Tetragonal Hf2NiSi2 from first principles

The starting structure is a calculated one from the Alexandria database (agm003018283).

We optimised the atoms and lattice with plane-wave r2SCAN in our DFT code, keeping the symmetry. We then ran the hybrid HSE06 (our DFT code) on the result. For comparison we relaxed it with PBEsol (our DFT code) and the machine-learned potential PET-OMat-S.

Computing times, on virtual CPUs of a shared AMD EPYC server
Method | k-points | One run
r2SCAN (our DFT code) | 6×6×8 | 54 s on 1 CPU
r2SCAN (VASP) | 6×6×8 | not given
PBEsol (our DFT code) | 6×6×8 | 58 s on 1 CPU
r2SCAN (our DFT code, second run) | 6×6×8 | 45 s on 1 CPU
mBEEF (VASP) | 6×6×8 | not given
HSE06 (our DFT code) | 6×6×8 | 66 s on 8 CPUs
HISS (our DFT code) | 6×6×8 | 65 s on 8 CPUs
PET-OMat-S | n/a | under 1 s on 1 CPU
One run is the wall time to compute the 10-atom cell from scratch, at fixed geometry with those k-points, plus any analysis of its bands, orbitals and charges, which differs between methods.

The properties listed below are for a state with no moment on Ni. HSE06 tends to make a metal's bands too wide and its moments too large, so a GGA is often nearer to measurement. The density of states is a broadened average over interpolated bands, and can be 20% or more from the value at the Fermi level itself.

data_Hf2NiSi2
_symmetry_space_group_name_H-M 'P4/mbm'
_symmetry_Int_Tables_number 127
_cell_length_a 6.179
_cell_length_b 6.179
_cell_length_c 4.065
_cell_angle_alpha 90
_cell_angle_beta 90
_cell_angle_gamma 90
loop_
_atom_site_label
_atom_site_fract_x
_atom_site_fract_y
_atom_site_fract_z
Si1 0.1347 0.3653 0.5
Ni1 0 0 0.5
Hf1 0.328 0.172 0

Property | Method and value
Formation energy (eV/atom) | r2SCAN gives −0.784, PBEsol gives −0.832, PET-OMat-S gives −0.769
Volume per atom (Å³) | r2SCAN gives 15.52, PBEsol gives 15.32, PET-OMat-S gives 15.78
Bulk modulus (GPa) | PBEsol gives 171, PET-OMat-S gives 156
Density of states at E_F (states/eV per atom) | r2SCAN gives 0.36, HSE06 gives 0.28, PBEsol gives 0.40
Shear modulus (GPa) | PBEsol gives 100, PET-OMat-S gives 86
Debye temperature from elasticity (K) | PBEsol gives 417, PET-OMat-S gives 389
Highest phonon at Γ (cm⁻¹) | PBEsol gives 454, PET-OMat-S gives 452

It has no band gap in r2SCAN, and the states at the Fermi level are mainly Hf d and Ni d. It has none in HSE06 or HISS either.

At 0 K, PBEsol finds no imaginary vibration at the zone centre.